Computed properties of Mo2V2SeTe7 (P3m1)

The starting structure is that of MoTe2 (P6_3/mmc), with 1/8 of the Te replaced by Se and 1/2 of the Mo replaced by V in one ordered arrangement.

Method
Structure relaxed by r2SCAN+rVV10 in our DFT code. Relaxed separately: rVV10 (our DFT code).

Computing times, on virtual CPUs of a shared Intel Xeon (Granite Rapids) server
Method | k-points | One run
r2SCAN+rVV10 (our DFT code) | 11×11×1 | 2.7 min on 16 CPUs
r2SCAN+rVV10 (VASP) | 11×11×1 | not given
rVV10 (our DFT code) | 11×11×1 | 85 s on 8 CPUs
HSE06 (our DFT code) | 6×6×1 | 12 min on 4 CPUs
One run is the wall time to compute the 12-atom cell from scratch, at fixed geometry with those k-points, plus any analysis of its bands, orbitals and charges, which differs between methods.

r2SCAN+rVV10 tends to overstate a metal's moments. The density of states is a broadened average over interpolated bands, and can be 20% or more from the value at the Fermi level itself. Bulk Mo2V2SeTe7 was computed with parallel spins. At its relaxed geometry under rVV10, one antiparallel start ends about 55 meV per magnetic atom higher, and no other order was tried. That test may not hold for r2SCAN+rVV10, which finds much larger moments.

Structure
Trigonal, P3m1 (No. 156), with a = 3.545 Å, c = 27.746 Å
V 1c (2/3, 1/3, 0.3720), 1b (1/3, 2/3, 0.1161)
Se 1c (2/3, 1/3, 0.0636)
Mo 1c (2/3, 1/3, 0.8814), 1b (1/3, 2/3, 0.6263)
Te 1c (2/3, 1/3, 0.6910), 1b (1/3, 2/3, 0.9460), 1b (1/3, 2/3, 0.8168), 1c (2/3, 1/3, 0.5617), 1c (2/3, 1/3, 0.1811), 1b (1/3, 2/3, 0.4351), 1b (1/3, 2/3, 0.3090)

Properties
Property | r2SCAN+rVV10 | rVV10
Formation energy (eV/atom) | −0.408 | −0.253
Density of states within 0.4 eV of E_F (states/eV per atom) | 0.27 | 0.40